Relaxed structures: YZr2N3

Biaxial strain was applied to YZr2N3 in the (001) plane. Positive strain is tensile. The atoms and the rest of the lattice relaxed, so that the only stress is the imposed one.

YZr2N3 (I4/mmm), relaxed in MS-B86bl (VASP):
{"group": "I4/mmm", "cell": {"a": 3.316, "c": 14.037}, "sites": [["N", "2b", 0, 0, 0.5], ["N", "4e", 0, 0, 0.171], ["Y", "2a", 0, 0, 0], ["Zr", "4e", 0, 0, 0.3318]]}

YZr2N3 (I4/mmm), relaxed in WC (SIESTA):
{"group": "I4/mmm", "cell": {"a": 3.297, "c": 13.945}, "sites": [["N", "2b", 0, 0, 0.5], ["N", "4e", 0, 0, 0.171], ["Y", "2a", 0, 0, 0], ["Zr", "4e", 0, 0, 0.3326]]}

YZr2N3 (I4/mmm), -1% biaxial strain in the (001) plane, relaxed in r2SCAN (our DFT code):
{"group": "I4/mmm", "cell": {"a": 3.278, "c": 14.076}, "sites": [["N", "2b", 0, 0, 0.5], ["N", "4e", 0, 0, 0.1708], ["Y", "2a", 0, 0, 0], ["Zr", "4e", 0, 0, 0.3319]]}

YZr2N3 (I4/mmm), -1% biaxial strain in the (001) plane, relaxed in PBEsol (our DFT code):
{"group": "I4/mmm", "cell": {"a": 3.253, "c": 13.956}, "sites": [["N", "2b", 0, 0, 0.5], ["N", "4e", 0, 0, 0.1708], ["Y", "2a", 0, 0, 0], ["Zr", "4e", 0, 0, 0.3324]]}

YZr2N3 (I4/mmm), -1% biaxial strain in the (001) plane, relaxed in AM05 (VASP):
{"group": "I4/mmm", "cell": {"a": 3.25, "c": 13.948}, "sites": [["N", "2b", 0, 0, 0.5], ["N", "4e", 0, 0, 0.1707], ["Y", "2a", 0, 0, 0], ["Zr", "4e", 0, 0, 0.3323]]}

YZr2N3 (I4/mmm), -1% biaxial strain in the (001) plane, relaxed in MS-B86bl (VASP):
{"group": "I4/mmm", "cell": {"a": 3.282, "c": 14.103}, "sites": [["N", "2b", 0, 0, 0.5], ["N", "4e", 0, 0, 0.1706], ["Y", "2a", 0, 0, 0], ["Zr", "4e", 0, 0, 0.3315]]}

YZr2N3 (I4/mmm), -1% biaxial strain in the (001) plane, relaxed in r2SCAN+SOC (our DFT code):
{"group": "I4/mmm", "cell": {"a": 3.278, "c": 14.077}, "sites": [["N", "2b", 0, 0, 0.5], ["N", "4e", 0, 0, 0.1708], ["Y", "2a", 0, 0, 0], ["Zr", "4e", 0, 0, 0.3319]]}

YZr2N3 (I4/mmm), -1% biaxial strain in the (001) plane, relaxed in HSE06 (our DFT code):
{"group": "I4/mmm", "cell": {"a": 3.262, "c": 14.019}, "sites": [["N", "2b", 0, 0, 0.5], ["N", "4e", 0, 0, 0.1707], ["Y", "2a", 0, 0, 0], ["Zr", "4e", 0, 0, 0.3312]]}

YZr2N3 (I4/mmm), -1% biaxial strain in the (001) plane, relaxed in WC (SIESTA):
{"group": "I4/mmm", "cell": {"a": 3.264, "c": 14.003}, "sites": [["N", "2b", 0, 0, 0.5], ["N", "4e", 0, 0, 0.1707], ["Y", "2a", 0, 0, 0], ["Zr", "4e", 0, 0, 0.3325]]}

YZr2N3 (I4/mmm), -0.5% biaxial strain in the (001) plane, relaxed in r2SCAN (our DFT code):
{"group": "I4/mmm", "cell": {"a": 3.295, "c": 14.043}, "sites": [["N", "2b", 0, 0, 0.5], ["N", "4e", 0, 0, 0.171], ["Y", "2a", 0, 0, 0], ["Zr", "4e", 0, 0, 0.332]]}

YZr2N3 (I4/mmm), -0.5% biaxial strain in the (001) plane, relaxed in PBEsol (our DFT code):
{"group": "I4/mmm", "cell": {"a": 3.269, "c": 13.927}, "sites": [["N", "2b", 0, 0, 0.5], ["N", "4e", 0, 0, 0.1709], ["Y", "2a", 0, 0, 0], ["Zr", "4e", 0, 0, 0.3325]]}

YZr2N3 (I4/mmm), -0.5% biaxial strain in the (001) plane, relaxed in AM05 (VASP):
{"group": "I4/mmm", "cell": {"a": 3.267, "c": 13.919}, "sites": [["N", "2b", 0, 0, 0.5], ["N", "4e", 0, 0, 0.1709], ["Y", "2a", 0, 0, 0], ["Zr", "4e", 0, 0, 0.3324]]}

YZr2N3 (I4/mmm), -0.5% biaxial strain in the (001) plane, relaxed in MS-B86bl (VASP):
{"group": "I4/mmm", "cell": {"a": 3.299, "c": 14.069}, "sites": [["N", "2b", 0, 0, 0.5], ["N", "4e", 0, 0, 0.1708], ["Y", "2a", 0, 0, 0], ["Zr", "4e", 0, 0, 0.3317]]}

YZr2N3 (I4/mmm), -0.5% biaxial strain in the (001) plane, relaxed in r2SCAN+SOC (our DFT code):
{"group": "I4/mmm", "cell": {"a": 3.295, "c": 14.044}, "sites": [["N", "2b", 0, 0, 0.5], ["N", "4e", 0, 0, 0.171], ["Y", "2a", 0, 0, 0], ["Zr", "4e", 0, 0, 0.332]]}

YZr2N3 (I4/mmm), -0.5% biaxial strain in the (001) plane, relaxed in HSE06 (our DFT code):
{"group": "I4/mmm", "cell": {"a": 3.279, "c": 13.985}, "sites": [["N", "2b", 0, 0, 0.5], ["N", "4e", 0, 0, 0.1708], ["Y", "2a", 0, 0, 0], ["Zr", "4e", 0, 0, 0.3313]]}

YZr2N3 (I4/mmm), -0.5% biaxial strain in the (001) plane, relaxed in WC (SIESTA):
{"group": "I4/mmm", "cell": {"a": 3.28, "c": 13.973}, "sites": [["N", "2b", 0, 0, 0.5], ["N", "4e", 0, 0, 0.1709], ["Y", "2a", 0, 0, 0], ["Zr", "4e", 0, 0, 0.3325]]}

YZr2N3 (I4/mmm), +0.5% biaxial strain in the (001) plane, relaxed in r2SCAN (our DFT code):
{"group": "I4/mmm", "cell": {"a": 3.328, "c": 13.98}, "sites": [["N", "2b", 0, 0, 0.5], ["N", "4e", 0, 0, 0.1713], ["Y", "2a", 0, 0, 0], ["Zr", "4e", 0, 0, 0.3322]]}

YZr2N3 (I4/mmm), +0.5% biaxial strain in the (001) plane, relaxed in PBEsol (our DFT code):
{"group": "I4/mmm", "cell": {"a": 3.302, "c": 13.87}, "sites": [["N", "2b", 0, 0, 0.5], ["N", "4e", 0, 0, 0.1712], ["Y", "2a", 0, 0, 0], ["Zr", "4e", 0, 0, 0.3326]]}

YZr2N3 (I4/mmm), +0.5% biaxial strain in the (001) plane, relaxed in AM05 (VASP):
{"group": "I4/mmm", "cell": {"a": 3.3, "c": 13.862}, "sites": [["N", "2b", 0, 0, 0.5], ["N", "4e", 0, 0, 0.1711], ["Y", "2a", 0, 0, 0], ["Zr", "4e", 0, 0, 0.3326]]}

YZr2N3 (I4/mmm), +0.5% biaxial strain in the (001) plane, relaxed in MS-B86bl (VASP):
{"group": "I4/mmm", "cell": {"a": 3.332, "c": 14.007}, "sites": [["N", "2b", 0, 0, 0.5], ["N", "4e", 0, 0, 0.1711], ["Y", "2a", 0, 0, 0], ["Zr", "4e", 0, 0, 0.3319]]}

YZr2N3 (I4/mmm), +0.5% biaxial strain in the (001) plane, relaxed in r2SCAN+SOC (our DFT code):
{"group": "I4/mmm", "cell": {"a": 3.328, "c": 13.98}, "sites": [["N", "2b", 0, 0, 0.5], ["N", "4e", 0, 0, 0.1713], ["Y", "2a", 0, 0, 0], ["Zr", "4e", 0, 0, 0.3322]]}

YZr2N3 (I4/mmm), +0.5% biaxial strain in the (001) plane, relaxed in HSE06 (our DFT code):
{"group": "I4/mmm", "cell": {"a": 3.312, "c": 13.917}, "sites": [["N", "2b", 0, 0, 0.5], ["N", "4e", 0, 0, 0.1711], ["Y", "2a", 0, 0, 0], ["Zr", "4e", 0, 0, 0.3317]]}

YZr2N3 (I4/mmm), +0.5% biaxial strain in the (001) plane, relaxed in WC (SIESTA):
{"group": "I4/mmm", "cell": {"a": 3.313, "c": 13.917}, "sites": [["N", "2b", 0, 0, 0.5], ["N", "4e", 0, 0, 0.1711], ["Y", "2a", 0, 0, 0], ["Zr", "4e", 0, 0, 0.3327]]}

YZr2N3 (I4/mmm), +1% biaxial strain in the (001) plane, relaxed in r2SCAN (our DFT code):
{"group": "I4/mmm", "cell": {"a": 3.344, "c": 13.949}, "sites": [["N", "2b", 0, 0, 0.5], ["N", "4e", 0, 0, 0.1714], ["Y", "2a", 0, 0, 0], ["Zr", "4e", 0, 0, 0.3323]]}

YZr2N3 (I4/mmm), +1% biaxial strain in the (001) plane, relaxed in PBEsol (our DFT code):
{"group": "I4/mmm", "cell": {"a": 3.319, "c": 13.842}, "sites": [["N", "2b", 0, 0, 0.5], ["N", "4e", 0, 0, 0.1713], ["Y", "2a", 0, 0, 0], ["Zr", "4e", 0, 0, 0.3327]]}

YZr2N3 (I4/mmm), +1% biaxial strain in the (001) plane, relaxed in AM05 (VASP):
{"group": "I4/mmm", "cell": {"a": 3.316, "c": 13.834}, "sites": [["N", "2b", 0, 0, 0.5], ["N", "4e", 0, 0, 0.1713], ["Y", "2a", 0, 0, 0], ["Zr", "4e", 0, 0, 0.3327]]}

YZr2N3 (I4/mmm), +1% biaxial strain in the (001) plane, relaxed in MS-B86bl (VASP):
{"group": "I4/mmm", "cell": {"a": 3.349, "c": 13.975}, "sites": [["N", "2b", 0, 0, 0.5], ["N", "4e", 0, 0, 0.1713], ["Y", "2a", 0, 0, 0], ["Zr", "4e", 0, 0, 0.3321]]}

YZr2N3 (I4/mmm), +1% biaxial strain in the (001) plane, relaxed in r2SCAN+SOC (our DFT code):
{"group": "I4/mmm", "cell": {"a": 3.344, "c": 13.949}, "sites": [["N", "2b", 0, 0, 0.5], ["N", "4e", 0, 0, 0.1714], ["Y", "2a", 0, 0, 0], ["Zr", "4e", 0, 0, 0.3323]]}

YZr2N3 (I4/mmm), +1% biaxial strain in the (001) plane, relaxed in HSE06 (our DFT code):
{"group": "I4/mmm", "cell": {"a": 3.328, "c": 13.882}, "sites": [["N", "2b", 0, 0, 0.5], ["N", "4e", 0, 0, 0.1713], ["Y", "2a", 0, 0, 0], ["Zr", "4e", 0, 0, 0.3318]]}

YZr2N3 (I4/mmm), +1% biaxial strain in the (001) plane, relaxed in WC (SIESTA):
{"group": "I4/mmm", "cell": {"a": 3.33, "c": 13.891}, "sites": [["N", "2b", 0, 0, 0.5], ["N", "4e", 0, 0, 0.1712], ["Y", "2a", 0, 0, 0], ["Zr", "4e", 0, 0, 0.3327]]}

YZr2N3 (I4/mmm), +1% biaxial strain in the (001) plane, other dimensions held, relaxed in r2SCAN (our DFT code):
{"group": "I4/mmm", "cell": {"a": 3.344, "c": 14.011}, "sites": [["N", "2b", 0, 0, 0.5], ["N", "4e", 0, 0, 0.1714], ["Y", "2a", 0, 0, 0], ["Zr", "4e", 0, 0, 0.3321]]}

YZr2N3 (I4/mmm), +1% biaxial strain in the (001) plane, other dimensions held, relaxed in PBEsol (our DFT code):
{"group": "I4/mmm", "cell": {"a": 3.319, "c": 13.899}, "sites": [["N", "2b", 0, 0, 0.5], ["N", "4e", 0, 0, 0.1713], ["Y", "2a", 0, 0, 0], ["Zr", "4e", 0, 0, 0.3325]]}

YZr2N3 (I4/mmm), +1% biaxial strain in the (001) plane, other dimensions held, relaxed in AM05 (VASP):
{"group": "I4/mmm", "cell": {"a": 3.316, "c": 13.891}, "sites": [["N", "2b", 0, 0, 0.5], ["N", "4e", 0, 0, 0.1713], ["Y", "2a", 0, 0, 0], ["Zr", "4e", 0, 0, 0.3325]]}

YZr2N3 (I4/mmm), +1% biaxial strain in the (001) plane, other dimensions held, relaxed in MS-B86bl (VASP):
{"group": "I4/mmm", "cell": {"a": 3.349, "c": 14.037}, "sites": [["N", "2b", 0, 0, 0.5], ["N", "4e", 0, 0, 0.1713], ["Y", "2a", 0, 0, 0], ["Zr", "4e", 0, 0, 0.3318]]}

YZr2N3 (I4/mmm), +1% biaxial strain in the (001) plane, other dimensions held, relaxed in r2SCAN+SOC (our DFT code):
{"group": "I4/mmm", "cell": {"a": 3.344, "c": 14.012}, "sites": [["N", "2b", 0, 0, 0.5], ["N", "4e", 0, 0, 0.1714], ["Y", "2a", 0, 0, 0], ["Zr", "4e", 0, 0, 0.3321]]}

YZr2N3 (I4/mmm), +1% biaxial strain in the (001) plane, other dimensions held, relaxed in HSE06 (our DFT code):
{"group": "I4/mmm", "cell": {"a": 3.328, "c": 13.952}, "sites": [["N", "2b", 0, 0, 0.5], ["N", "4e", 0, 0, 0.1712], ["Y", "2a", 0, 0, 0], ["Zr", "4e", 0, 0, 0.3316]]}

YZr2N3 (I4/mmm), +1% biaxial strain in the (001) plane, other dimensions held, relaxed in WC (SIESTA):
{"group": "I4/mmm", "cell": {"a": 3.33, "c": 13.944}, "sites": [["N", "2b", 0, 0, 0.5], ["N", "4e", 0, 0, 0.1712], ["Y", "2a", 0, 0, 0], ["Zr", "4e", 0, 0, 0.3326]]}
